Triclinic V10NiPt from first principles

This crystal was built from V5Pt (C2/m) by replacing 50% of the Pt by Ni in an ordered pattern.

Method
r2SCAN: meta-GGA DFT, gave the structure
HSE06: hybrid DFT, relaxed for itself
PBEsol: plane-wave DFT, relaxed for itself

Computing times, on virtual CPUs of a shared AMD EPYC server
Method | k-points | One run
r2SCAN | 8×6×6 | 2 min on 2 CPUs
PBEsol | 8×6×6 | 2.4 min on 1 CPU
r2SCAN (second run) | 8×6×6 | 71 s on 2 CPUs
HSE06 | 8×6×6 | 2.5 min on 8 CPUs
HSE12 | 8×6×6 | 3.1 min on 8 CPUs
One run is the wall time to compute the 12-atom cell from scratch, at fixed geometry with those k-points, plus any analysis of its bands, orbitals and charges, which differs between methods.

The properties listed below are for a state with no moment on Ni. HSE06 tends to make a metal's bands too wide and its moments too large, so a GGA is often nearer to measurement. The density of states is a broadened average over interpolated bands, and can be 20% or more from the value at the Fermi level itself.

Structure
data_V10NiPt
_symmetry_space_group_name_H-M 'P-1'
_symmetry_Int_Tables_number 2
_cell_length_a 4.906
_cell_length_b 6.054
_cell_length_c 6.405
_cell_angle_alpha 103.62
_cell_angle_beta 109.95
_cell_angle_gamma 107.98
loop_
_atom_site_label
_atom_site_fract_x
_atom_site_fract_y
_atom_site_fract_z
V1 0.0008 0.7504 0.0011
V2 0.9879 0.0759 0.3302
V3 0.0128 0.4168 0.6695
V4 0.4931 0.6676 0.1604
V5 0.4942 0.1598 0.1611
Ni1 0.5 0 0.5
Pt1 0.5 0.5 0.5

Properties
Property | r2SCAN | HSE06 | PBEsol
Formation energy (eV/atom) | −0.207 | −0.229 | −0.192
Volume per atom (Å³) | 13.10 | 12.91 | 12.85
Bulk modulus (GPa) | n/a | n/a | 217
Density of states within 0.4 eV of E_F (states/eV per atom) | 0.93 | 0.64 | 0.98
Shear modulus (GPa) | n/a | n/a | 76
Debye temperature from elasticity (K) | n/a | n/a | 434

It has no band gap in r2SCAN, and the states at the Fermi level are mainly V d. It has none in HSE06 or HSE12 either.

Stability
At 0 K, r2SCAN finds no imaginary vibration at the zone centre.